Tetragonal RuIrCo2 from first principles

This crystal was derived from TaIrCo2 (P4/mmm; itself made from TaCo3 by substitution) by replacing Ta by Ru.

How was it computed?
We optimised the atoms and lattice with plane-wave PBEsol in VASP, keeping the symmetry. For comparison we relaxed it with the machine-learned potential PET-OMat-S.

Computing times, on virtual CPUs of a shared server
Method | k-points | One run
PBEsol (VASP) | 10×10×10 | 2 min on 1 CPU
PET-OMat-S | n/a | under 1 s on 1 CPU
One run is the wall time to compute the 4-atom cell from scratch, at fixed geometry with those k-points, plus any analysis of its bands, orbitals and charges, which differs between methods.

The plasma energy is the unscreened one, from the bands' slopes on the Fermi surface, which was sampled on a fine grid of its own, and not on the k-mesh. It is not the plasmon's energy, which is shifted by transitions between bands. Among metals that have been measured, Drude fits to optical data mostly come within 10% of such values for simple and noble metals. They are up to about 40% lower for transition metals and their compounds, and lower still for strongly correlated ones. The mean over directions is a root mean square. Spin-orbit coupling can matter with Ir: in tests on metals with 5d elements, it lowered the plasma energy by 5% typically and 17% at most. Bulk RuIrCo2 was computed with parallel spins. At its relaxed geometry under PBEsol, the lower of two antiparallel starts ends about 25 meV per magnetic atom higher, and no other order was tried.

Where are the atoms?
data_RuIrCo2
_symmetry_space_group_name_H-M 'P4/mmm'
_symmetry_Int_Tables_number 123
_cell_length_a 3.668
_cell_length_b 3.668
_cell_length_c 3.552
_cell_angle_alpha 90
_cell_angle_beta 90
_cell_angle_gamma 90
loop_
_atom_site_label
_atom_site_fract_x
_atom_site_fract_y
_atom_site_fract_z
Co1 0 0.5 0.5
Ru1 0 0 0
Ir1 0.5 0.5 0

What is known of its stability?
At 0 K, PBEsol finds no imaginary vibration at the zone centre. In PBEsol it is unstable against its elements.

What does the calculation predict?
Formation energy (eV/atom): PBEsol gives 0.081, PET-OMat-S gives 0.095
Spin moment per atom (μB): PBEsol gives 0.42
Volume per atom (Å³): PBEsol gives 11.95, PET-OMat-S gives 12.39
Drude plasma energy (mean over directions), in eV: PBEsol gives 7.57

It has no band gap in PBEsol, and the states at the Fermi level are mainly Co d and Ru d.